Computed properties of CaScAu2Ga2 (P-3m1)

CaScAu2Ga2 was derived from SrYAu2Ga2 (P-3m1) by replacing Y by Sc, then replacing Sr by Ca.

The DFT code relaxed the cell in r2SCAN, with the DFT code's soft PAW datasets, plane waves to 500 eV, Gaussian smearing of 0.1 eV. A copy was also relaxed with the hybrid HSE06, PBEsol and the machine-learned potential PET-OMAD-S.

Computing times, on virtual CPUs of a shared Intel Xeon server
Method | k-points | One run
r2SCAN | 9×9×5 | 3.2 min on 1 CPU
PBEsol | 9×9×5 | 2 min on 1 CPU
HSE06 | 7×7×4 | 2.8 min on 4 CPUs
PET-OMAD-S | n/a | under 1 s on 1 CPU
One run is the wall time to compute the 6-atom cell from scratch, at fixed geometry with those k-points, plus any analysis of its bands, orbitals and charges, which differs between methods.

HSE06 tends to make a metal's bands too wide and its moments too large, so a GGA is often nearer to measurement. The density of states is a broadened average over interpolated bands, and can be 20% or more from the value at the Fermi level itself.

The crystal is trigonal (P-3m1). Its primitive cell in fractional coordinates:
a, b, c = 4.473, 4.473, 6.968 Å; α, β, γ = 90°, 90°, 120°
Ga 0.3333 0.6667 0.7108
Ga 0.6667 0.3333 0.2892
Ca 0 0 0
Sc 0 0 0.5
Au 0.3333 0.6667 0.2924
Au 0.6667 0.3333 0.7076

Property | Method and value
Formation energy (eV/atom) | r2SCAN gives −0.816, HSE06 gives −0.783, PBEsol gives −0.778, PET-OMAD-S gives −0.760
Volume per atom (Å³) | r2SCAN gives 20.12, HSE06 gives 20.35, PBEsol gives 19.60, PET-OMAD-S gives 19.73
Bulk modulus (GPa) | HSE06 gives 75, PBEsol gives 78, PET-OMAD-S gives 73
Density of states at E_F (states/eV per atom) | r2SCAN gives 0.37, HSE06 gives 0.33, PBEsol gives 0.40
Shear modulus (GPa) | PBEsol gives 45, PET-OMAD-S gives 38
Debye temperature from elasticity (K) | PBEsol gives 278, PET-OMAD-S gives 257

It has no band gap in r2SCAN, and the states at the Fermi level are mainly Ga p and Sc d. It has none in HSE06 either.

At 0 K, r2SCAN finds no imaginary vibration at the zone centre.